Relaxed structures: Li3NbO4

In Li3NbO4, a fraction x of the Nb atoms was replaced by Ta. Every composition used one cell of 16 atoms with 2 of these sites, and the atoms and the lattice relaxed.

Li3NbO4 (Pmn21), relaxed in PBEsol (VASP):
{"group": "Pmn2_1", "cell": {"a": 6.532, "b": 5.629, "c": 4.833}, "sites": [["Li", "2a", 0, 0.8145, 0.0045], ["Li", "4b", 0.2451, 0.6607, 0.5057], ["Nb", "2a", 0, 0.1633, 0.4967], ["O", "2a", 0, 0.1652, 0.1123], ["O", "2a", 0, 0.8464, 0.6009], ["O", "4b", 0.2351, 0.3241, 0.6015]]}

Li3NbO4 (Pmn21), relaxed in r2SCAN (VASP):
{"group": "Pmn2_1", "cell": {"a": 6.516, "b": 5.622, "c": 4.845}, "sites": [["Li", "2a", 0, 0.8143, 0.0048], ["Li", "4b", 0.2451, 0.6592, 0.505], ["Nb", "2a", 0, 0.1629, 0.4962], ["O", "2a", 0, 0.1652, 0.1123], ["O", "2a", 0, 0.8456, 0.6012], ["O", "4b", 0.2356, 0.3241, 0.602]]}

Li6TaNbO8 (Pm), relaxed in r2SCAN (VASP):
{"group": "Pm", "cell": {"a": 4.851, "b": 6.518, "c": 5.624, "beta": 90.0}, "sites": [["Li", "1a", 0.0044, 0, 0.1861], ["Li", "1b", 0.5045, 0.5, 0.8143], ["Li", "2c", 0.0043, 0.2556, 0.6593], ["Li", "2c", 0.5051, 0.2454, 0.3408], ["Nb", "1b", 0.9962, 0.5, 0.1629], ["O", "1a", 0.1116, 0, 0.8345], ["O", "1a", 0.6017, 0, 0.1553], ["O", "1b", 0.1016, 0.5, 0.8458], ["O", "1b", 0.6129, 0.5, 0.1649], ["O", "2c", 0.1023, 0.2645, 0.324], ["O", "2c", 0.6025, 0.2364, 0.6754], ["Ta", "1a", 0.4961, 0, 0.8369]]}

Li6TaNbO8 (Pm), relaxed in HSE06 (VASP):
{"group": "Pm", "cell": {"a": 4.945, "b": 6.503, "c": 5.602, "beta": 90.01}, "sites": [["Li", "1a", 0.0008, 0, 0.186], ["Li", "1b", 0.4999, 0.5, 0.8145], ["Li", "2c", 0.4987, 0.2469, 0.3392], ["Li", "2c", 0.9995, 0.2542, 0.6607], ["Nb", "1b", 0.0051, 0.5, 0.1638], ["O", "1a", 0.3967, 0, 0.153], ["O", "1a", 0.8808, 0, 0.8335], ["O", "1b", 0.3782, 0.5, 0.166], ["O", "1b", 0.8964, 0.5, 0.849], ["O", "2c", 0.3956, 0.2351, 0.676], ["O", "2c", 0.8958, 0.2663, 0.3232], ["Ta", "1a", 0.5056, 0, 0.8362]]}
